Crystal record: MnGe4Se2Te3 (I4mm)

MnGe4Se2Te3 was modelled from SnGe4Se2Te3 (I4mm; itself made from GeTe by substitution) by replacing Sn by Mn.

Method
The geometry is from PBE (VASP, 500 eV cutoff) under symmetry constraints. Values from the machine-learned potential PET-OMat-S follow a separate relaxation.

Computing times, on virtual CPUs of a shared server
Method | k-points | One run
PBE (VASP) | 8×8×8 | 6.9 min on 16 CPUs
PET-OMat-S | n/a | under 1 s on 1 CPU
One run is the wall time to compute the 10-atom cell from scratch, at fixed geometry with those k-points, plus any analysis of its bands, orbitals and charges, which differs between methods.

A machine-learned potential finds that this structure, once disturbed, distorts and gains at least 11 meV per atom. The density of states is a broadened average over interpolated bands, and can be 20% or more from the value at the Fermi level itself. The orbitals' densities at the program's own Fermi level add up to more than the PBE density of states. Two such values in three are over 10% too low, and some by half. The formation energy's elemental references include antiferromagnetic fcc Mn. The spins were started parallel, and another order may lie lower.

Structure
data_MnGe4Se2Te3
_symmetry_space_group_name_H-M 'I4mm'
_symmetry_Int_Tables_number 107
_cell_length_a 4.13
_cell_length_b 4.13
_cell_length_c 29.434
_cell_angle_alpha 90
_cell_angle_beta 90
_cell_angle_gamma 90
loop_
_atom_site_label
_atom_site_fract_x
_atom_site_fract_y
_atom_site_fract_z
Ge1 0 0 0.9917
Ge2 0 0 0.3982
Ge3 0 0 0.1928
Ge4 0 0 0.6018
Se1 0 0 0.899
Se2 0 0 0.1035
Mn1 0 0 0.8029
Te1 0 0 0.3024
Te2 0 0 0.7052
Te3 0 0 0.5024

Properties
Property | PBE | PET-OMat-S
Formation energy (eV/atom) | −0.109 | −0.120
Spin moment per atom (μB) | 0.49 | n/a
Volume per atom (Å³) | 25.10 | 25.39
Density of states at E_F (states/eV per atom) | 0.08 | n/a

It has no band gap in PBE, and the states at the Fermi level are mainly Mn d and Te p. Local-orbital LDA in the program CP2K disagrees on the volume per atom, giving 23.21 Å³.

Stability
At 0 K, PET-OMat-S finds it unstable, with imaginary vibration at the zone centre (down to 97i cm⁻¹).